Relaxed structures from a DFT study of In on Al's site in MgAl2O4 (Fd-3m)

They can include metastable forms and reference structures, such as a clean host or a free molecule. Learned potentials proposed many of the starting structures, and made any amorphous part.

A periodic cell (Al23InMg12O48, charge -1, atomic moments summing to 0.7 μB), relaxed in HSE06:
84
Lattice="-8.0847 -4.0424 4.0424 -4.0424 4.0424 8.0847 -4.0424 8.0847 -4.0424" pbc="T T T"
Al -3.992 6.137 -1.959
O -5.945 6.18 -1.927
O -3.811 4.303 -1.79
O -9.953 3.97 -0.149
Al -8.044 4.05 -0.07
O -6.009 7.979 -0.118
Al -2.02 2.03 -0.005
O -7.972 5.925 0.036
Al -6.075 6.071 -0.011
O -4.198 6.237 -0.049
O -3.934 1.911 0.108
O -6.141 4.174 0.077
Mg -7.113 1.026 0.997
Mg -11.166 4.976 0.961
Mg -7.097 9.105 1.008
O -7.951 4.099 1.798
O -3.949 0.114 1.901
O -2.149 1.916 1.906
Al -8.155 5.987 1.933
O -6.208 5.957 1.905
O -8.284 7.882 1.914
Al -2.04 0.002 2.017
O -10.146 2.026 1.982
Al -4.053 2.029 2.012
Al -6.066 4.048 1.992
O -10.086 6.125 2.042
Al -10.03 0.091 2.097
O -5.954 2.136 2.116
O -4.154 3.944 2.116
O -8.141 -0.104 2.189
O -12.277 3.972 2.175
Mg -5.071 -0.999 3.032
Mg -5.067 7.072 3.042
Mg -9.039 3.165 3.088
O -8.365 5.725 3.762
O -10.215 7.882 3.843
O -8.201 -1.933 3.926
O -4.157 2.144 3.92
O -5.952 3.939 3.92
O -9.94 -0.104 3.987
Al -6.066 2.034 4.037
Al -4.05 4.051 4.028
Al -10.194 5.986 3.973
Al -8.076 0.007 4.052
O -6.206 0.13 4.125
Al -12.197 4.05 4.084
In -8.017 7.955 4.108
O -7.963 1.953 4.164
O -10.329 4.099 4.176
O -12.091 5.926 4.156
O -7.896 10.179 4.233
Mg -11.13 1.026 5.016
Mg -7.082 5.063 5.046
Mg -11.121 9.105 5.031
O -8.002 0.13 5.923
O -3.941 4.159 5.94
O -10.222 5.958 5.92
Al -6.106 -0.041 6.02
O -6.17 1.907 5.959
O -12.05 4.173 5.986
Al -8.091 2.035 6.061
Al -10.136 4.049 6.061
Al -12.138 6.069 6.052
O -12.246 7.977 6.118
O -10.011 2.136 6.175
O -8.208 3.939 6.176
O -14.055 6.181 6.183
O -5.951 6.203 6.177
Mg -9.096 -0.999 7.057
Mg -5.048 3.04 7.08
Mg -9.085 7.072 7.061
O -12.177 6.238 7.929
O -8.208 2.144 7.97
O -10.012 3.944 7.974
Al -10.117 2.03 8.075
Al -8.1 4.051 8.078
Al -14.087 6.136 8.135
O -10.226 0.114 8.179
O -12.02 1.911 8.194
O -6.188 4.159 8.187
O -13.918 4.302 8.316
O -10.221 1.916 9.98
Al -10.111 0.002 10.088
Al -12.132 2.031 10.108

A periodic cell (Al23InMg12O48, charge -2), relaxed in HSE06:
84
Lattice="-8.0847 -4.0424 4.0424 -4.0424 4.0424 8.0847 -4.0424 8.0847 -4.0424" pbc="T T T"
O -5.951 6.185 -1.942
Al -3.967 6.159 -1.938
O -3.73 4.392 -1.637
O -9.956 3.976 -0.168
Al -8.021 4.046 -0.12
O -6.053 7.989 -0.126
Al -2.003 2.035 -0.004
O -6.112 4.177 0.021
O -7.978 5.922 0.015
Al -6.089 6.069 -0.027
O -4.249 6.27 -0.017
O -3.928 1.918 0.095
Mg -7.143 1.044 0.986
Mg -11.164 4.959 0.963
Mg -7.129 9.097 1.029
O -7.908 4.043 1.696
O -3.956 0.119 1.888
O -2.15 1.917 1.904
Al -8.17 5.944 1.923
O -6.223 5.943 1.895
O -8.277 7.848 1.939
Al -2.051 0 2.012
Al -4.051 2.035 2.001
O -10.107 2.111 2.01
Al -6.061 4.041 1.955
O -10.113 6.136 2.013
Al -10.125 8.045 2.003
Al -9.99 0.146 2.136
O -5.943 2.133 2.108
O -4.151 3.948 2.101
O -8.104 -0.097 2.224
O -12.296 3.979 2.173
Mg -5.078 -0.991 3.026
Mg -8.993 3.315 3.133
Mg -5.125 7.077 3.081
O -8.489 5.355 3.634
O -10.223 7.848 3.843
O -8.179 -1.939 3.941
O -4.16 2.154 3.918
O -5.951 3.955 3.914
O -9.889 -0.102 4.024
Al -6.069 2.055 4.042
Al -4.062 4.063 4.024
Al -10.206 5.945 3.96
Al -8.044 0.014 4.076
O -6.182 0.148 4.138
Al -12.252 4.052 4.108
O -7.956 1.978 4.167
O -10.431 4.046 4.216
O -12.118 5.921 4.151
In -7.951 7.793 4.215
O -7.879 10.125 4.257
Mg -11.144 1.037 4.964
Mg -7.127 5.151 5.007
Mg -11.106 9.1 5.004
O -7.989 0.149 5.936
O -3.938 4.154 5.945
O -10.24 5.94 5.909
O -6.153 1.915 5.973
O -12.106 4.179 6.016
Al -12.156 6.067 6.041
Al -8.087 2.052 6.054
Al -10.173 4.039 6.064
O -12.254 7.986 6.082
O -10.021 2.13 6.178
O -8.215 3.952 6.174
O -14.073 6.184 6.177
O -5.914 6.202 6.209
Mg -9.097 -0.988 7.047
Mg -9.038 7.08 6.99
Mg -5.022 3.02 7.106
O -12.155 6.256 7.885
O -8.21 2.153 7.965
O -10.024 3.946 7.974
Al -10.125 2.032 8.071
Al -8.102 4.064 8.063
O -10.236 0.119 8.171
O -12.029 1.918 8.198
O -6.181 4.155 8.188
Al -14.074 6.151 8.157
O -13.815 4.37 8.38
O -10.221 1.916 9.975
Al -10.116 -0.001 10.077
Al -12.129 2.034 10.12

A periodic cell (Al23InMg12O48, charge +2), relaxed in HSE06:
84
Lattice="-8.0847 -4.0424 4.0424 -4.0424 4.0424 8.0847 -4.0424 8.0847 -4.0424" pbc="T T T"
Al -3.999 6.102 -1.919
O -5.921 6.154 -1.909
O -9.973 3.945 -0.117
O -5.976 7.951 -0.106
Al -2.041 2.015 0.01
Al -8.053 4.036 -0.031
Al -6.069 6.058 0.006
O -4.157 6.198 -0.05
O -3.936 1.898 0.117
O -6.161 4.165 0.119
O -7.98 5.917 0.062
Mg -7.065 1.003 1.022
Mg -11.16 5.018 0.978
Mg -7.066 9.109 0.983
O -3.938 0.101 1.919
O -2.143 1.901 1.916
O -7.966 4.128 1.889
Al -8.138 6.013 1.931
O -6.216 5.961 1.922
Al -2.043 -0.003 2.029
O -10.177 1.944 1.962
Al -4.048 2.015 2.027
Al -6.052 4.033 2.026
O -8.264 7.913 1.961
Al -10.051 0.03 2.087
O -5.952 2.129 2.138
O -4.156 3.929 2.135
O -10.045 6.129 2.093
O -8.169 -0.117 2.158
O -12.256 3.945 2.166
Mg -5.064 -1.016 3.023
Mg -5.023 7.048 3.025
Mg -9.061 3.055 3.077
O -8.224 -1.921 3.914
O -4.159 2.132 3.937
O -5.952 3.928 3.935
O -8.276 5.992 3.862
O -10.177 7.914 3.874
O -9.981 -0.116 3.969
Al -8.09 -0.006 4.049
Al -6.054 2.015 4.045
Al -4.036 4.036 4.038
Al -10.208 6.013 3.999
In -8.09 8.079 4.047
O -6.199 0.104 4.128
Al -12.169 4.037 4.086
O -7.955 1.909 4.183
O -10.249 4.128 4.172
O -12.076 5.918 4.158
O -6.003 8.243 4.223
O -7.904 10.165 4.235
Mg -11.116 1.004 5.074
Mg -7.057 5.017 5.08
Mg -11.157 9.109 5.072
O -8.01 0.104 5.94
O -10.217 5.962 5.921
Al -6.128 -0.042 6.011
O -6.171 1.878 5.967
O -3.934 4.144 5.954
O -12.02 4.165 5.976
Al -8.094 2.016 6.085
Al -10.112 4.034 6.086
Al -12.132 6.058 6.07
O -7.915 8.244 6.135
O -10 2.129 6.186
O -8.203 3.929 6.185
O -14.048 6.154 6.217
O -5.966 6.195 6.172
O -12.245 7.95 6.163
Mg -9.115 -1.016 7.075
Mg -5.079 3.056 7.059
Mg -9.114 7.048 7.115
O -8.201 2.132 7.979
O -10.003 3.929 7.982
O -12.188 6.198 7.981
Al -10.112 2.015 8.091
Al -8.101 4.036 8.101
Al -14.057 6.102 8.139
O -10.219 0.101 8.2
O -12.021 1.898 8.202
O -6.185 4.144 8.205
O -10.223 1.901 9.996
Al -10.11 -0.003 10.096
Al -12.129 2.014 10.097

A periodic cell (Al23InMg12O48, charge +1, atomic moments summing to 0.9 μB), relaxed in HSE06:
84
Lattice="-8.0847 -4.0424 4.0424 -4.0424 4.0424 8.0847 -4.0424 8.0847 -4.0424" pbc="T T T"
Al -4.001 6.112 -1.928
O -5.918 6.158 -1.918
O -9.971 3.943 -0.113
O -4.151 6.198 -0.061
O -5.964 7.96 -0.116
Al -2.021 2.024 0.006
Al -8.052 4.043 -0.031
Al -6.061 6.064 0
O -3.926 1.907 0.114
O -6.159 4.167 0.116
O -7.972 5.929 0.061
Mg -7.058 1.008 1.018
Mg -11.143 5.028 0.981
Mg -7.054 9.117 0.973
O -3.928 0.104 1.909
O -10.182 1.943 1.943
O -2.134 1.905 1.912
O -7.97 4.142 1.889
Al -8.122 6.015 1.927
O -6.205 5.969 1.918
Al -2.025 -0.002 2.017
Al -4.04 2.021 2.021
Al -6.055 4.044 2.025
O -8.248 7.918 1.957
Al -10.043 0.033 2.082
O -5.947 2.137 2.129
O -4.153 3.939 2.132
O -10.026 6.142 2.099
O -8.168 -0.104 2.15
O -12.237 3.943 2.154
Mg -5.059 -1.008 3.017
Mg -5.013 7.053 3.014
Mg -9.064 3.057 3.061
O -8.204 -1.919 3.921
O -4.154 2.136 3.928
O -5.948 3.93 3.935
O -8.25 6.003 3.875
O -10.168 7.918 3.877
O -9.975 -0.104 3.957
Al -8.082 0 4.042
Al -6.059 2.019 4.035
Al -4.035 4.042 4.037
Al -10.198 6.015 4.003
In -8.083 8.085 4.042
O -6.191 0.104 4.128
Al -12.156 4.043 4.073
O -7.962 1.919 4.163
O -10.236 4.142 4.155
O -12.064 5.929 4.153
O -5.997 8.252 4.208
O -7.916 10.167 4.209
Mg -11.106 1.008 5.067
Mg -7.037 5.014 5.088
Mg -11.152 9.117 5.07
O -7.997 0.104 5.934
O -3.933 4.155 5.95
O -10.207 5.969 5.92
Al -6.122 -0.033 6.003
O -6.165 1.884 5.96
O -12.009 4.167 5.966
Al -8.089 2.019 6.066
Al -10.099 4.044 6.07
Al -12.125 6.063 6.063
O -7.917 8.252 6.128
O -9.995 2.138 6.178
O -8.19 3.93 6.177
O -14.043 6.158 6.207
O -5.958 6.201 6.167
O -12.241 7.96 6.161
Mg -5.086 3.071 7.039
Mg -9.108 -1.008 7.066
Mg -9.111 7.053 7.112
O -8.197 2.136 7.97
O -9.993 3.939 7.972
O -12.186 6.198 7.974
Al -10.104 2.021 8.084
Al -8.088 4.042 8.09
Al -14.053 6.112 8.124
O -10.215 0.104 8.197
O -12.011 1.907 8.198
O -6.175 4.155 8.192
O -10.212 1.905 9.991
Al -10.108 -0.002 10.099
Al -12.118 2.024 10.103

A periodic cell (Al23InMg12O48, charge +1, atomic moments summing to 0.9 μB), relaxed in DD-RSH-CAM:
84
Lattice="-8.0847 -4.0424 4.0424 -4.0424 4.0424 8.0847 -4.0424 8.0847 -4.0424" pbc="T T T"
Al -3.992 6.128 -1.949
O -5.91 6.161 -1.918
O -9.939 3.953 -0.113
O -4.145 6.195 -0.072
O -5.964 7.949 -0.116
Al -2.016 2.027 0.014
Al -8.055 4.037 -0.041
O -7.97 5.93 0.032
Al -6.05 6.058 -0.017
O -3.932 1.911 0.114
O -6.176 4.166 0.117
Mg -7.064 1.002 1.02
Mg -11.136 5.01 0.989
Mg -7.055 9.109 0.974
O -3.928 0.11 1.9
O -2.147 1.906 1.908
O -7.975 4.175 1.898
Al -8.117 6.031 1.854
O -6.213 5.971 1.897
Al -2.022 0 2.018
O -10.175 1.931 1.95
Al -4.045 2.022 2.016
Al -6.057 4.047 2.023
O -8.247 7.891 1.974
Al -10.048 0.026 2.077
O -5.948 2.14 2.135
O -4.159 3.937 2.137
O -10.007 6.137 2.118
O -8.166 -0.116 2.163
O -12.238 3.953 2.186
Mg -5.067 -1 3.001
Mg -5.022 7.061 3.014
Mg -9.066 3.052 3.058
O -8.192 -1.925 3.933
O -4.152 2.13 3.923
O -5.936 3.915 3.934
O -8.238 5.899 3.887
O -10.151 7.891 3.878
O -9.961 -0.115 3.958
Al -8.083 -0.004 4.042
Al -6.056 2.013 4.038
Al -4.03 4.043 4.035
Al -10.271 6.031 4.008
In -8.101 8.205 4.025
O -6.196 0.107 4.133
Al -12.166 4.037 4.069
O -10.227 4.175 4.149
O -7.957 1.92 4.167
O -12.093 5.93 4.155
O -6.02 8.239 4.209
O -7.901 10.228 4.224
Mg -11.104 1.002 5.061
Mg -11.151 9.109 5.07
Mg -6.965 4.954 5.159
O -7.992 0.107 5.929
O -12.008 4.166 5.95
O -3.934 4.17 5.939
O -10.228 5.971 5.912
Al -6.127 -0.037 5.998
O -6.156 1.878 5.969
Al -8.086 2.012 6.069
Al -10.102 4.047 6.067
Al -12.142 6.058 6.075
O -7.916 8.239 6.105
O -9.989 2.14 6.177
O -8.191 3.915 6.189
O -14.042 6.16 6.214
O -5.94 6.197 6.185
O -12.241 7.949 6.161
Mg -9.124 -1 7.058
Mg -5.058 3.08 7.067
Mg -9.111 7.061 7.103
O -8.201 2.13 7.973
O -9.988 3.936 7.966
O -12.196 6.195 7.98
Al -10.108 2.022 8.08
Al -8.09 4.043 8.095
Al -14.074 6.128 8.133
O -10.225 0.11 8.197
O -12.01 1.911 8.192
O -6.185 4.17 8.191
O -10.216 1.906 9.978
Al -10.107 0 10.103
Al -12.11 2.027 10.109

A periodic cell (Al23InMg12O48), relaxed in DD-RSH-CAM:
84
Lattice="-8.0847 -4.0424 4.0424 -4.0424 4.0424 8.0847 -4.0424 8.0847 -4.0424" pbc="T T T"
Al -3.999 6.114 -1.958
Al -6.063 8.082 -2.02
O -5.924 6.165 -1.912
O -9.951 3.945 -0.12
O -4.157 6.199 -0.066
O -5.959 7.96 -0.114
Al -2.019 2.022 0.003
Al -8.056 4.042 -0.026
Al -6.061 6.064 0
O -3.929 1.908 0.117
O -6.163 4.167 0.114
O -7.966 5.928 0.066
Mg -7.07 1.007 1.017
Mg -11.142 5.007 0.983
Mg -7.064 9.104 0.982
O -3.927 0.109 1.904
O -2.141 1.908 1.91
O -7.962 4.139 1.869
O -6.198 5.962 1.911
O -8.26 7.913 1.948
O -10.172 1.948 1.952
Al -4.04 2.021 2.021
Al -6.06 4.045 2.019
Al -8.124 6.013 1.958
Al -10.049 0.037 2.076
O -5.939 2.135 2.132
O -4.153 3.933 2.139
O -10.035 6.137 2.09
O -8.167 -0.117 2.165
O -12.244 3.946 2.174
Mg -5.057 -1.007 3.029
Mg -5.023 7.066 3.024
Mg -9.066 3.079 3.059
O -8.199 -1.928 3.926
O -4.152 2.134 3.925
O -5.941 3.921 3.932
O -8.259 5.992 3.867
O -10.178 7.913 3.864
O -9.959 -0.117 3.958
Al -8.083 0 4.042
Al -6.062 2.021 4.039
Al -4.037 4.042 4.039
Al -10.167 6.013 4.001
In -8.084 8.085 4.042
O -6.206 0.117 4.125
Al -12.151 4.042 4.068
O -7.966 1.928 4.158
O -10.256 4.139 4.162
O -12.059 5.928 4.159
O -5.989 8.257 4.219
O -7.907 10.178 4.218
Mg -11.108 1.007 5.055
Mg -7.064 5.026 5.061
Mg -11.143 9.104 5.061
O -7.999 0.117 5.918
O -3.93 4.164 5.943
O -10.214 5.962 5.926
Al -6.117 -0.037 6.008
O -6.172 1.892 5.953
O -12.011 4.167 5.962
Al -8.086 2.02 6.063
Al -10.105 4.045 6.065
Al -12.125 6.064 6.063
Al -14.144 8.082 6.062
O -7.906 8.257 6.136
O -9.993 2.135 6.185
O -8.193 3.921 6.184
O -14.036 6.165 6.2
O -5.951 6.192 6.173
O -12.239 7.96 6.166
Mg -9.096 -1.007 7.067
Mg -5.06 3.059 7.065
Mg -9.102 7.066 7.102
O -8.199 2.134 7.973
O -9.986 3.933 7.972
O -12.191 6.199 7.968
Al -10.104 2.021 8.085
Al -8.086 4.042 8.088
Al -14.083 6.114 8.125
O -10.221 0.109 8.197
O -12.008 1.909 8.196
O -6.181 4.164 8.195
O -10.215 1.907 9.984
Al -12.122 2.022 10.106

A periodic cell (Al23InMg12O48, charge -1, atomic moments summing to 0.8 μB), relaxed in DD-RSH-CAM:
84
Lattice="-8.0847 -4.0424 4.0424 -4.0424 4.0424 8.0847 -4.0424 8.0847 -4.0424" pbc="T T T"
Al -3.992 6.136 -1.955
O -5.945 6.181 -1.924
O -3.808 4.316 -1.809
O -9.96 3.963 -0.153
Al -8.049 4.046 -0.068
O -6.004 7.978 -0.128
Al -2.016 2.029 0
O -7.977 5.923 0.04
Al -6.074 6.07 -0.013
O -4.194 6.239 -0.046
O -3.933 1.915 0.108
O -6.153 4.178 0.078
Mg -7.103 1.023 1.002
Mg -11.162 4.984 0.966
Mg -7.096 9.097 1.001
O -7.95 4.107 1.79
O -3.946 0.119 1.892
O -2.154 1.915 1.903
Al -8.159 5.984 1.931
O -6.211 5.958 1.894
O -8.28 7.884 1.944
Al -2.041 0 2.017
O -10.151 2.03 1.977
Al -4.05 2.029 2.01
Al -6.069 4.051 1.992
O -10.095 6.141 2.032
Al -10.03 0.09 2.098
O -5.944 2.139 2.121
O -4.162 3.941 2.126
O -8.145 -0.106 2.197
O -12.281 3.962 2.167
Mg -5.07 -1.001 3.025
Mg -5.064 7.08 3.049
Mg -9.044 3.165 3.084
O -8.39 5.711 3.738
O -10.183 7.884 3.848
O -8.197 -1.931 3.931
O -4.161 2.142 3.918
O -5.948 3.932 3.921
O -9.93 -0.106 3.983
Al -6.071 2.035 4.04
Al -4.053 4.053 4.033
Al -10.197 5.984 3.969
Al -8.07 0.008 4.058
O -6.203 0.134 4.127
Al -12.195 4.046 4.078
In -8.01 7.929 4.117
O -7.966 1.954 4.162
O -10.337 4.108 4.178
O -12.087 5.922 4.151
O -7.899 10.145 4.228
Mg -11.126 1.023 5.025
Mg -7.09 5.076 5.037
Mg -11.126 9.097 5.031
O -8.001 0.135 5.925
O -3.937 4.163 5.94
O -10.234 5.957 5.916
Al -6.107 -0.037 6.021
O -6.17 1.905 5.957
O -12.049 4.179 5.975
Al -8.088 2.035 6.058
Al -10.135 4.05 6.059
Al -12.141 6.071 6.054
O -12.255 7.979 6.123
O -10.007 2.139 6.183
O -8.206 3.932 6.179
O -14.052 6.181 6.182
O -5.93 6.196 6.197
Mg -9.102 -1.001 7.059
Mg -5.044 3.04 7.083
Mg -9.079 7.08 7.064
O -12.173 6.239 7.934
O -8.209 2.142 7.968
O -10.002 3.941 7.966
Al -10.117 2.029 8.077
Al -8.095 4.053 8.075
Al -14.082 6.137 8.136
O -10.236 0.119 8.182
O -12.019 1.915 8.195
O -6.188 4.163 8.19
O -13.936 4.317 8.32
O -10.225 1.915 9.974
Al -10.111 0 10.087
Al -12.128 2.029 10.112

A periodic cell (Al23InMg12O48, charge -2), relaxed in DD-RSH-CAM:
84
Lattice="-8.0847 -4.0424 4.0424 -4.0424 4.0424 8.0847 -4.0424 8.0847 -4.0424" pbc="T T T"
O -5.953 6.187 -1.94
Al -3.965 6.157 -1.932
O -3.72 4.393 -1.646
O -9.958 3.972 -0.175
Al -8.024 4.045 -0.117
O -6.049 7.99 -0.137
Al -1.999 2.033 -0.002
O -6.118 4.184 0.02
O -7.979 5.918 0.018
Al -6.088 6.069 -0.029
O -4.251 6.275 -0.02
O -3.924 1.917 0.098
Mg -7.136 1.041 0.987
Mg -11.16 4.964 0.966
Mg -7.126 9.092 1.021
O -7.908 4.052 1.692
O -3.952 0.124 1.881
O -2.156 1.919 1.899
Al -8.17 5.942 1.921
O -6.226 5.943 1.887
O -8.285 7.848 1.938
Al -2.05 -0.001 2.01
Al -4.051 2.035 2.001
O -10.113 2.111 2.006
Al -6.064 4.042 1.956
O -10.111 6.138 2.014
Al -9.988 0.141 2.139
O -5.936 2.136 2.109
O -4.16 3.946 2.109
O -8.113 -0.096 2.228
O -12.303 3.974 2.169
Mg -5.075 -0.992 3.023
Mg -8.994 3.316 3.131
Mg -5.114 7.08 3.088
O -8.502 5.36 3.621
O -10.213 7.844 3.837
O -8.176 -1.934 3.946
O -4.16 2.153 3.915
O -5.948 3.945 3.912
O -9.888 -0.099 4.014
Al -6.067 2.052 4.044
Al -4.065 4.063 4.028
Al -10.206 5.942 3.96
Al -8.046 0.018 4.077
O -6.189 0.152 4.136
Al -12.248 4.05 4.104
O -7.951 1.981 4.174
O -10.434 4.055 4.216
O -12.113 5.916 4.15
In -7.948 7.809 4.203
O -7.871 10.111 4.261
Mg -11.145 1.036 4.972
Mg -7.135 5.149 5
Mg -11.111 9.091 5.004
O -7.991 0.153 5.932
O -3.934 4.158 5.945
O -10.249 5.938 5.906
Al -6.088 -0.045 6.041
O -6.154 1.907 5.973
O -12.107 4.185 6.009
Al -12.157 6.067 6.042
Al -8.086 2.05 6.057
Al -10.172 4.04 6.062
O -12.265 7.986 6.086
O -10.022 2.134 6.186
O -8.217 3.943 6.178
O -14.069 6.186 6.178
O -5.899 6.187 6.226
Mg -9.031 7.083 7
Mg -9.101 -0.99 7.051
Mg -5.019 3.02 7.109
O -12.156 6.263 7.885
O -8.213 2.151 7.966
O -10.016 3.943 7.966
Al -10.125 2.032 8.073
Al -8.099 4.063 8.061
O -10.244 0.123 8.176
O -12.027 1.916 8.202
O -6.182 4.158 8.192
Al -14.065 6.151 8.161
O -13.815 4.373 8.393
O -10.227 1.918 9.97
Al -10.118 -0.001 10.079
Al -12.128 2.032 10.126

A periodic cell (Al23InMg12O48, charge +1, atomic moments summing to 0.9 μB), relaxed in DD-RSH-CAM:
84
Lattice="-8.0847 -4.0424 4.0424 -4.0424 4.0424 8.0847 -4.0424 8.0847 -4.0424" pbc="T T T"
Al -6.064 8.081 -2.022
Al -4.005 6.099 -1.854
O -5.909 6.158 -1.901
O -9.98 3.913 -0.109
O -5.946 7.959 -0.115
Al -2.025 2.03 0.004
Al -8.041 4.047 -0.025
Al -6.071 6.067 0.015
O -4.154 6.197 -0.03
O -3.928 1.911 0.119
O -6.158 4.176 0.116
O -7.976 5.931 0.068
Mg -7.042 1 1.026
Mg -11.141 5.033 0.983
Mg -7.053 9.107 0.982
O -3.921 0.105 1.904
O -10.199 1.949 1.925
O -2.133 1.903 1.907
O -7.966 4.131 1.859
Al -8.128 5.997 1.946
O -6.21 5.966 1.918
Al -4.034 2.019 2.026
Al -6.056 4.041 2.023
O -8.251 7.93 1.979
Al -10.038 0.04 2.085
O -5.932 2.134 2.133
O -12.233 3.913 2.143
O -4.151 3.931 2.143
O -10.03 6.151 2.094
O -8.173 -0.108 2.154
Mg -5.059 -1.003 3.022
Mg -5.013 7.062 3.016
Mg -9.071 3.072 3.052
O -8.209 -1.922 3.915
O -4.147 2.131 3.93
O -5.938 3.916 3.937
O -8.267 5.949 3.858
O -10.146 7.93 3.873
O -9.969 -0.108 3.95
Al -8.082 0.002 4.042
Al -6.062 2.015 4.027
Al -4.033 4.041 4.033
Al -10.178 5.997 3.995
O -6.203 0.116 4.124
Al -12.15 4.047 4.083
O -12.056 5.931 4.148
In -8.066 7.971 4.059
O -7.971 1.923 4.153
O -10.264 4.131 4.157
O -6.019 8.278 4.205
O -7.922 10.273 4.202
Mg -11.097 0.999 5.082
Mg -7.065 5.008 5.059
Mg -11.142 9.107 5.071
O -7.999 0.116 5.921
O -6.182 1.885 5.942
O -3.929 4.169 5.94
O -10.205 5.966 5.913
Al -6.119 -0.028 6.005
O -12.008 4.176 5.966
Al -8.096 2.015 6.061
Al -10.1 4.041 6.068
Al -12.109 6.067 6.053
Al -14.146 8.081 6.059
O -7.919 8.278 6.106
O -9.99 2.134 6.192
O -8.187 3.915 6.186
O -14.025 6.158 6.214
O -5.966 6.207 6.157
O -12.239 7.959 6.178
Mg -5.154 3.13 6.969
Mg -9.102 -1.003 7.064
Mg -9.108 7.061 7.111
O -8.193 2.131 7.976
O -9.98 3.931 7.973
O -12.154 6.197 7.97
Al -10.097 2.019 8.089
Al -8.09 4.041 8.091
Al -13.979 6.1 8.119
O -10.22 0.105 8.203
O -12.005 1.912 8.195
O -6.184 4.169 8.194
O -10.216 1.903 9.99
Al -12.12 2.03 10.098

A periodic cell (Al23InMg12O48, charge +2), relaxed in DD-RSH-CAM:
84
Lattice="-8.0847 -4.0424 4.0424 -4.0424 4.0424 8.0847 -4.0424 8.0847 -4.0424" pbc="T T T"
O -5.908 6.144 -1.897
Al -3.997 6.093 -1.894
O -9.986 3.918 -0.102
O -5.958 7.945 -0.114
Al -2.032 2.015 0.02
Al -8.053 4.036 -0.03
Al -6.069 6.057 0.006
O -4.147 6.198 -0.045
O -3.934 1.899 0.123
O -6.176 4.169 0.128
O -7.99 5.916 0.056
Mg -7.055 0.997 1.032
Mg -11.151 5.03 0.988
Mg -7.055 9.114 0.971
O -3.929 0.097 1.909
O -10.188 1.921 1.949
O -2.148 1.894 1.918
O -7.981 4.154 1.903
Al -8.14 6.022 1.904
O -6.231 5.971 1.91
Al -2.037 -0.004 2.016
Al -4.048 2.015 2.029
Al -6.057 4.034 2.04
O -8.261 7.913 1.961
Al -10.042 0.019 2.096
O -5.946 2.135 2.139
O -4.163 3.932 2.148
O -10.033 6.15 2.104
O -8.175 -0.119 2.16
O -12.241 3.917 2.153
Mg -5.074 -1.008 3.013
Mg -5.013 7.044 3.014
Mg -9.072 3.042 3.066
O -8.213 -1.918 3.926
O -4.161 2.13 3.934
O -5.954 3.92 3.941
O -8.264 6.019 3.872
O -10.175 7.914 3.876
O -9.981 -0.12 3.965
Al -8.091 -0.006 4.049
Al -6.063 2.015 4.036
Al -4.042 4.036 4.044
Al -10.233 6.022 3.998
In -8.089 8.081 4.046
O -6.203 0.107 4.133
Al -12.167 4.036 4.084
O -12.082 5.917 4.148
O -7.967 1.906 4.172
O -10.235 4.155 4.158
O -6.005 8.245 4.218
O -7.914 10.143 4.222
Mg -11.107 0.997 5.085
Mg -7.033 5.003 5.105
Mg -11.167 9.114 5.082
O -8.007 0.108 5.938
O -10.229 5.972 5.907
Al -6.139 -0.031 6
O -6.179 1.867 5.959
O -12.01 4.17 5.96
O -3.938 4.151 5.956
Al -8.103 2.015 6.076
Al -10.099 4.035 6.081
Al -12.132 6.058 6.069
O -7.919 8.245 6.131
O -10.001 2.135 6.192
O -8.197 3.921 6.185
O -14.036 6.145 6.231
O -5.957 6.204 6.181
O -12.252 7.946 6.179
Mg -5.106 3.071 7.033
Mg -9.126 -1.008 7.065
Mg -9.123 7.043 7.125
O -8.207 2.13 7.978
O -9.991 3.933 7.974
O -12.182 6.199 7.989
Al -10.112 2.015 8.091
Al -8.095 4.036 8.097
Al -14.03 6.093 8.14
O -10.229 0.097 8.208
O -12.018 1.899 8.205
O -6.184 4.151 8.2
O -10.222 1.894 9.992
Al -10.123 -0.004 10.101
Al -12.12 2.015 10.107
